Relaxed structures: Sr2CdAs2

Films of Sr2CdAs2 with (100) faces were cut to different thicknesses. Each has the bulk's composition, and bare surfaces. The in-plane lattice was held at the bulk's, and all atoms relaxed.

Sr2CdAs2 (Cmc21), relaxed in HSE06:
{"group": "Cmc2_1", "cell": {"a": 4.463, "b": 16.954, "c": 7.685}, "sites": [["As", "4a", 0, 0.1751, 0.2458], ["As", "4a", 0, 0.4376, 0.2944], ["Cd", "4a", 0, 0.4045, 0.6552], ["Sr", "4a", 0, 0.0353, 0.4989], ["Sr", "4a", 0, 0.203, 0.8436]]}

Sr2CdAs2 (Cmc21), relaxed in PBEsol:
{"group": "Cmc2_1", "cell": {"a": 4.421, "b": 16.726, "c": 7.564}, "sites": [["As", "4a", 0, 0.1757, 0.2525], ["As", "4a", 0, 0.4367, 0.2071], ["Cd", "4a", 0, 0.4046, 0.8441], ["Sr", "4a", 0, 0.0346, 0.0011], ["Sr", "4a", 0, 0.2033, 0.6571]]}

Sr2CdAs2 (Cmc21), relaxed in r2SCAN+D3(BJ)-ATM:
{"group": "Cmc2_1", "cell": {"a": 4.446, "b": 16.88, "c": 7.6}, "sites": [["As", "4a", 0, 0.1754, 0.252], ["As", "4a", 0, 0.437, 0.2068], ["Cd", "4a", 0, 0.4043, 0.8442], ["Sr", "4a", 0, 0.0346, 0.0005], ["Sr", "4a", 0, 0.203, 0.6585]]}

The (100) surface of Sr2CdAs2 (Cmc21), 4.4 Å film, relaxed in HSE06:
20
Lattice="7.685 0 0 0 16.9537 0 0 0 15.2106" pbc="T T F"
Sr 4.051 8.214 5.891
Sr 0.209 8.74 5.891
As 5.998 5.99 6.227
As 2.155 10.964 6.227
Cd 3.044 1.075 6.838
Cd 6.886 15.879 6.838
Sr 0.08 3.715 7.046
Sr 3.922 13.239 7.046
As 5.748 1.373 7.246
As 1.905 15.58 7.246
As 1.905 7.104 7.964
As 5.748 9.85 7.964
Sr 3.922 4.762 8.164
Sr 0.08 12.192 8.164
Cd 6.886 7.402 8.373
Cd 3.044 9.552 8.373
As 2.155 2.487 8.984
As 5.998 14.467 8.984
Sr 0.209 0.263 9.32
Sr 4.051 16.691 9.32

The (100) surface of Sr2CdAs2 (Cmc21), 4.4 Å film, relaxed in PBEsol:
20
Lattice="7.5638 0 0 0 16.7253 0 0 0 15.2106" pbc="T T F"
Sr 3.954 8.086 5.78
Sr 0.172 8.639 5.78
As 5.893 5.904 6.143
As 2.111 10.822 6.143
Cd 2.969 1.026 6.954
Cd 6.751 15.699 6.954
Sr 0.16 3.755 7.101
Sr 3.942 12.971 7.101
As 5.646 1.428 7.385
As 1.864 15.297 7.385
As 1.864 6.935 7.826
As 5.646 9.791 7.826
Sr 3.942 4.608 8.11
Sr 0.16 12.117 8.11
Cd 6.751 7.337 8.256
Cd 2.969 9.389 8.256
As 2.111 2.459 9.068
As 5.893 14.266 9.068
Sr 0.172 0.277 9.43
Sr 3.954 16.449 9.43

The (100) surface of Sr2CdAs2 (Cmc21), 4.4 Å film, relaxed in r2SCAN:
20
Lattice="7.6681 0 0 0 16.9562 0 0 0 15.2106" pbc="T T F"
Sr 4.031 8.206 5.872
Sr 0.197 8.75 5.872
As 5.974 5.981 6.205
As 2.14 10.975 6.205
Cd 3.036 1.085 6.872
Cd 6.87 15.871 6.872
Sr 0.101 3.722 7.026
Sr 3.935 13.234 7.026
As 5.738 1.38 7.262
As 1.903 15.577 7.262
As 1.903 7.099 7.948
As 5.738 9.858 7.948
Sr 3.935 4.756 8.185
Sr 0.101 12.2 8.185
Cd 6.87 7.393 8.338
Cd 3.036 9.563 8.338
As 2.14 2.497 9.006
As 5.974 14.459 9.006
Sr 0.197 0.272 9.338
Sr 4.031 16.684 9.338

The (100) surface of Sr2CdAs2 (Cmc21), 4.4 Å film, relaxed in r2SCAN+D3(BJ)-ATM:
20
Lattice="7.6005 0 0 0 16.8803 0 0 0 15.2106" pbc="T T F"
Sr 3.976 8.172 5.849
Sr 0.175 8.708 5.849
As 5.918 5.96 6.178
As 2.117 10.921 6.178
Cd 2.999 1.069 6.883
Cd 6.799 15.811 6.883
Sr 0.135 3.738 7.031
Sr 3.935 13.142 7.031
As 5.686 1.399 7.276
As 1.886 15.481 7.276
As 1.886 7.041 7.935
As 5.686 9.839 7.935
Sr 3.935 4.702 8.179
Sr 0.135 12.178 8.179
Cd 6.799 7.371 8.328
Cd 2.999 9.51 8.328
As 2.117 2.481 9.032
As 5.918 14.4 9.032
Sr 0.175 0.268 9.362
Sr 3.976 16.612 9.362

The (100) surface of Sr2CdAs2 (Cmc21), 6.6 Å film, relaxed in HSE06:
30
Lattice="7.685 0 0 0 16.9537 0 0 0 17.4213" pbc="T T F"
Cd 2.87 0.947 6.184
As 5.976 6.07 6.197
As 2.134 10.884 6.197
Cd 6.713 16.007 6.184
As 5.437 1.309 6.411
As 1.595 15.644 6.411
Sr 0.938 4.701 6.701
Sr 3.796 8.12 6.664
Sr 7.639 8.834 6.664
Sr 4.78 12.253 6.701
Sr 0.022 0.577 8.711
As 1.997 2.729 8.711
Sr 4.897 3.444 8.711
Cd 6.326 6.589 8.711
As 1.642 7.104 8.711
As 5.484 9.85 8.711
Cd 2.483 10.364 8.711
Sr 1.054 13.51 8.711
As 5.84 14.225 8.711
Sr 3.864 16.376 8.711
Sr 0.938 4.701 10.72
Sr 4.78 12.253 10.72
Sr 3.796 8.12 10.758
Sr 7.639 8.834 10.758
As 5.437 1.309 11.01
As 1.595 15.644 11.01
Cd 2.87 0.947 11.237
As 5.976 6.07 11.224
As 2.134 10.884 11.224
Cd 6.713 16.007 11.237

The (100) surface of Sr2CdAs2 (Cmc21), 6.6 Å film, relaxed in PBEsol:
30
Lattice="7.5638 0 0 0 16.7253 0 0 0 17.4213" pbc="T T F"
As 5.855 5.957 6.221
As 2.073 10.768 6.221
Cd 2.794 1.062 6.335
Cd 6.576 15.664 6.335
As 5.391 1.264 6.442
As 1.61 15.461 6.442
Sr 0.927 4.617 6.692
Sr 3.708 8.004 6.674
Sr 7.49 8.721 6.674
Sr 4.709 12.108 6.692
Sr 0.032 0.586 8.711
As 2.009 2.708 8.711
Sr 4.885 3.413 8.711
Cd 6.226 6.514 8.711
As 1.581 7.003 8.711
As 5.363 9.722 8.711
Cd 2.444 10.212 8.711
Sr 1.103 13.313 8.711
As 5.791 14.017 8.711
Sr 3.814 16.139 8.711
Sr 0.927 4.617 10.73
Sr 3.708 8.004 10.747
Sr 7.49 8.721 10.747
Sr 4.709 12.108 10.73
As 5.391 1.264 10.979
As 1.61 15.461 10.979
Cd 2.794 1.062 11.087
Cd 6.576 15.664 11.087
As 5.855 5.957 11.2
As 2.073 10.768 11.2

The (100) surface of Sr2CdAs2 (Cmc21), 6.6 Å film, relaxed in r2SCAN:
30
Lattice="7.6681 0 0 0 16.9562 0 0 0 17.4213" pbc="T T F"
Cd 2.861 0.991 6.239
As 5.944 6.054 6.208
As 2.11 10.902 6.208
Cd 6.695 15.966 6.239
As 5.444 1.293 6.426
As 1.61 15.663 6.426
Sr 0.936 4.68 6.681
Sr 3.777 8.123 6.685
Sr 7.611 8.833 6.685
Sr 4.77 12.277 6.681
Sr 0.026 0.585 8.711
As 2.002 2.734 8.711
Sr 4.901 3.452 8.711
Cd 6.324 6.556 8.711
As 1.627 7.078 8.711
As 5.461 9.878 8.711
Cd 2.49 10.4 8.711
Sr 1.067 13.504 8.711
As 5.836 14.223 8.711
Sr 3.86 16.371 8.711
Sr 0.936 4.68 10.74
Sr 3.777 8.123 10.736
Sr 7.611 8.833 10.736
Sr 4.77 12.277 10.74
As 5.444 1.293 10.995
As 1.61 15.663 10.995
Cd 2.861 0.991 11.182
As 5.944 6.054 11.213
As 2.11 10.902 11.213
Cd 6.695 15.966 11.182

The (100) surface of Sr2CdAs2 (Cmc21), 6.6 Å film, relaxed in r2SCAN+D3(BJ)-ATM:
30
Lattice="7.6005 0 0 0 16.8803 0 0 0 17.4213" pbc="T T F"
Cd 2.862 0.996 6.236
As 5.855 6.003 6.217
As 2.055 10.877 6.217
Cd 6.662 15.884 6.236
As 5.443 1.306 6.426
As 1.643 15.574 6.426
Sr 0.916 4.632 6.673
Sr 3.713 8.084 6.676
Sr 7.513 8.796 6.676
Sr 4.716 12.249 6.673
Sr 0.044 0.564 8.711
As 1.998 2.717 8.711
Sr 4.879 3.459 8.711
Cd 6.253 6.544 8.711
As 1.585 7.047 8.711
As 5.385 9.833 8.711
Cd 2.453 10.336 8.711
Sr 1.078 13.421 8.711
As 5.798 14.164 8.711
Sr 3.844 16.316 8.711
Sr 0.916 4.632 10.748
Sr 3.713 8.084 10.745
Sr 7.513 8.796 10.745
Sr 4.716 12.249 10.748
As 5.443 1.306 10.996
As 1.643 15.574 10.996
Cd 2.862 0.996 11.185
As 5.855 6.003 11.205
As 2.055 10.877 11.205
Cd 6.662 15.884 11.185

The (100) surface of Sr2CdAs2 (Cmc21), 8.8 Å film, relaxed in HSE06:
40
Lattice="7.685 0 0 0 16.9537 0 0 0 19.6319" pbc="T T F"
As 5.904 5.954 6.244
As 2.061 11 6.244
Cd 2.841 1.147 6.539
Sr 3.772 8.077 6.498
Sr 7.615 8.877 6.498
Cd 6.684 15.807 6.539
As 5.467 1.175 6.636
As 1.625 15.779 6.636
Sr 0.955 4.869 6.754
Sr 4.797 12.084 6.754
Sr 4.993 3.602 8.462
Sr 1.15 13.352 8.462
As 1.591 7.324 8.567
As 5.434 9.629 8.567
As 2.01 2.92 8.678
Cd 6.451 6.829 8.685
Cd 2.608 10.125 8.685
As 5.853 14.034 8.678
Sr 0.015 0.689 8.843
Sr 3.857 16.265 8.843
Sr 3.857 7.788 10.789
Sr 0.015 9.166 10.789
Cd 2.608 1.648 10.947
Cd 6.451 15.306 10.947
As 5.853 5.557 10.954
As 2.01 11.397 10.954
As 5.434 1.152 11.065
As 1.591 15.801 11.065
Sr 1.15 4.875 11.17
Sr 4.993 12.079 11.17
Sr 4.797 3.607 12.878
Sr 0.955 13.346 12.878
As 1.625 7.302 12.996
As 5.467 9.651 12.996
Sr 7.615 0.4 13.134
Cd 6.684 7.33 13.093
Cd 2.841 9.623 13.093
Sr 3.772 16.554 13.134
As 2.061 2.523 13.388
As 5.904 14.431 13.388

The (100) surface of Sr2CdAs2 (Cmc21), 8.8 Å film, relaxed in PBEsol:
40
Lattice="7.5638 0 0 0 16.7253 0 0 0 19.6319" pbc="T T F"
As 5.792 5.849 6.259
As 2.01 10.876 6.259
Sr 3.697 7.974 6.5
Sr 7.479 8.752 6.5
Cd 2.784 1.183 6.634
Cd 6.566 15.542 6.634
As 5.402 1.158 6.67
As 1.621 15.568 6.67
Sr 0.957 4.786 6.751
Sr 4.739 11.94 6.751
Sr 4.932 3.559 8.481
Sr 1.15 13.166 8.481
As 1.563 7.217 8.569
As 5.345 9.508 8.569
As 1.975 2.904 8.717
Cd 6.343 6.743 8.674
Cd 2.561 9.983 8.674
As 5.757 13.822 8.717
Sr 0.017 0.676 8.873
Sr 3.798 16.049 8.873
Sr 3.798 7.687 10.759
Sr 0.017 9.039 10.759
As 5.757 5.459 10.915
As 1.975 11.266 10.915
Cd 2.561 1.62 10.958
Cd 6.343 15.105 10.958
As 5.345 1.146 11.063
As 1.563 15.58 11.063
Sr 1.15 4.804 11.151
Sr 4.932 11.922 11.151
Sr 4.739 3.577 12.881
Sr 0.957 13.148 12.881
As 1.621 7.205 12.962
Cd 6.566 7.179 12.998
Cd 2.784 9.546 12.998
As 5.402 9.52 12.962
Sr 7.479 0.389 13.132
Sr 3.697 16.336 13.132
As 2.01 2.513 13.373
As 5.792 14.212 13.373

The (100) surface of Sr2CdAs2 (Cmc21), 8.8 Å film, relaxed in r2SCAN:
40
Lattice="7.6681 0 0 0 16.9562 0 0 0 19.6319" pbc="T T F"
As 5.876 5.938 6.244
As 2.042 11.018 6.244
Sr 3.759 8.08 6.492
Sr 7.593 8.877 6.492
Cd 2.837 1.157 6.57
As 5.464 1.17 6.649
As 1.63 15.787 6.649
Cd 6.671 15.799 6.57
Sr 0.959 4.847 6.731
Sr 4.793 12.109 6.731
Sr 4.985 3.603 8.465
Sr 1.151 13.353 8.465
As 1.588 7.312 8.553
As 5.422 9.644 8.553
As 1.999 2.923 8.693
Cd 6.441 6.818 8.672
Cd 2.607 10.138 8.672
As 5.833 14.033 8.693
Sr 0.017 0.681 8.864
Sr 3.851 16.275 8.864
Sr 3.851 7.797 10.768
Sr 0.017 9.159 10.768
As 5.833 5.555 10.939
As 1.999 11.401 10.939
Cd 2.607 1.66 10.96
Cd 6.441 15.296 10.96
As 5.422 1.166 11.078
As 1.588 15.79 11.078
Sr 1.151 4.875 11.167
Sr 4.985 12.081 11.167
Sr 4.793 3.631 12.901
Sr 0.959 13.325 12.901
As 1.63 7.308 12.983
As 5.464 9.648 12.983
Sr 7.593 0.399 13.14
Cd 6.671 7.321 13.062
Cd 2.837 9.635 13.062
Sr 3.759 16.558 13.14
As 2.042 2.54 13.388
As 5.876 14.416 13.388

The (100) surface of Sr2CdAs2 (Cmc21), 8.8 Å film, relaxed in r2SCAN+D3(BJ)-ATM:
40
Lattice="7.6005 0 0 0 16.8803 0 0 0 19.6319" pbc="T T F"
As 5.811 5.898 6.244
As 2.01 10.982 6.244
Sr 3.718 8.049 6.488
Sr 7.518 8.832 6.488
Cd 2.81 1.164 6.573
As 5.432 1.175 6.646
As 1.632 15.705 6.646
Cd 6.61 15.717 6.573
Sr 0.962 4.811 6.717
Sr 4.762 12.069 6.717
Sr 4.952 3.583 8.483
Sr 1.152 13.297 8.483
As 1.576 7.272 8.555
As 5.376 9.609 8.555
As 1.972 2.912 8.701
Cd 6.377 6.786 8.667
Cd 2.577 10.094 8.667
As 5.772 13.968 8.701
Sr 0.015 0.665 8.867
Sr 3.815 16.215 8.867
Sr 3.815 7.775 10.765
Sr 0.015 9.105 10.765
As 5.772 5.528 10.931
As 1.972 11.352 10.931
Cd 2.577 1.654 10.965
Cd 6.377 15.227 10.965
As 5.376 1.169 11.077
Sr 1.152 4.857 11.149
Sr 4.952 12.024 11.149
As 1.576 15.712 11.077
Sr 4.762 3.629 12.915
Sr 0.962 13.251 12.915
As 1.632 7.265 12.986
As 5.432 9.615 12.986
Sr 7.518 0.391 13.144
Cd 6.61 7.276 13.059
Cd 2.81 9.604 13.059
Sr 3.718 16.489 13.144
As 2.01 2.542 13.388
As 5.811 14.338 13.388
